Relaxed structures: HfZrSn2Se8

A uniaxial stress strained a sheet of HfZrSn2Se8 in its plane, at right angles to a shortest lattice vector. Positive strain is tensile. The atoms and the rest of the lattice relaxed, so that the only stress is the imposed one.

A sheet of HfZrSn2Se8, -2.4% uniaxial strain in its plane, at right angles to a shortest lattice vector, relaxed in PBEsol:
12
Lattice="6.4715 -3.7687 0 0 7.5374 0 0 0 16.2243" pbc="T T F"
Se 4.302 0 6.51
Se 1.006 1.871 6.513
Se 4.319 3.769 6.519
Se 1.006 5.666 6.513
Sn 3.236 -1.884 8.112
Hf 0 0 8.112
Sn 3.236 1.884 8.112
Zr 0 3.769 8.112
Se 5.466 -1.897 9.711
Se 2.153 0 9.705
Se 5.466 1.897 9.711
Se 2.169 3.769 9.715

A sheet of HfZrSn2Se8, -1.2% uniaxial strain in its plane, at right angles to a shortest lattice vector, relaxed in PBEsol:
12
Lattice="6.5511 -3.7469 0 0 7.4939 0 0 0 16.2243" pbc="T T F"
Se 4.365 0 6.519
Se 1.03 1.861 6.517
Se 4.382 3.747 6.528
Se 1.03 5.633 6.517
Sn 3.276 -1.873 8.112
Hf 0 0 8.112
Sn 3.276 1.873 8.112
Zr 0 3.747 8.112
Se 5.521 -1.886 9.707
Se 2.169 0 9.697
Se 5.521 1.886 9.707
Se 2.186 3.747 9.705

A sheet of HfZrSn2Se8, +1.2% uniaxial strain in its plane, at right angles to a shortest lattice vector, relaxed in PBEsol:
12
Lattice="6.7102 -3.7294 0 0 7.4589 0 0 0 16.2243" pbc="T T F"
Se 4.478 0 6.539
Se 1.065 1.852 6.532
Se 4.498 3.729 6.547
Se 1.065 5.607 6.532
Sn 3.355 -1.865 8.112
Hf 0 0 8.112
Sn 3.355 1.865 8.112
Zr 0 3.729 8.112
Se 5.646 -1.877 9.692
Se 2.212 0 9.677
Se 5.646 1.877 9.692
Se 2.232 3.729 9.685

A sheet of HfZrSn2Se8, +2.4% uniaxial strain in its plane, at right angles to a shortest lattice vector, relaxed in PBEsol (doubtful: the k-mesh, or the interpolation on it, may be too coarse):
12
Lattice="6.7898 -3.6739 0 0 7.3477 0 0 0 16.2243" pbc="T T F"
Se 4.582 0 6.535
Se 1.095 1.824 6.523
Se 4.601 3.674 6.541
Se 1.095 5.524 6.523
Sn 3.395 -1.837 8.112
Hf 0 0 8.112
Sn 3.395 1.837 8.112
Zr 0 3.674 8.112
Se 5.695 -1.85 9.702
Se 2.189 0 9.684
Se 5.695 1.85 9.702
Se 2.208 3.674 9.69

A sheet of HfZrSn2Se8, +2.4% uniaxial strain in its plane, at right angles to a shortest lattice vector, other dimensions held, relaxed in PBEsol:
12
Lattice="6.7898 -3.7376 0 0 7.4752 0 0 0 16.2243" pbc="T T F"
Se 1.079 1.856 6.544
Se 1.079 5.619 6.544
Se 4.534 0 6.552
Se 4.555 3.738 6.559
Sn 3.395 -1.869 8.112
Hf 0 0 8.112
Sn 3.395 1.869 8.112
Zr 0 3.738 8.112
Se 5.711 -1.881 9.68
Se 2.234 0 9.665
Se 5.711 1.881 9.68
Se 2.256 3.738 9.672
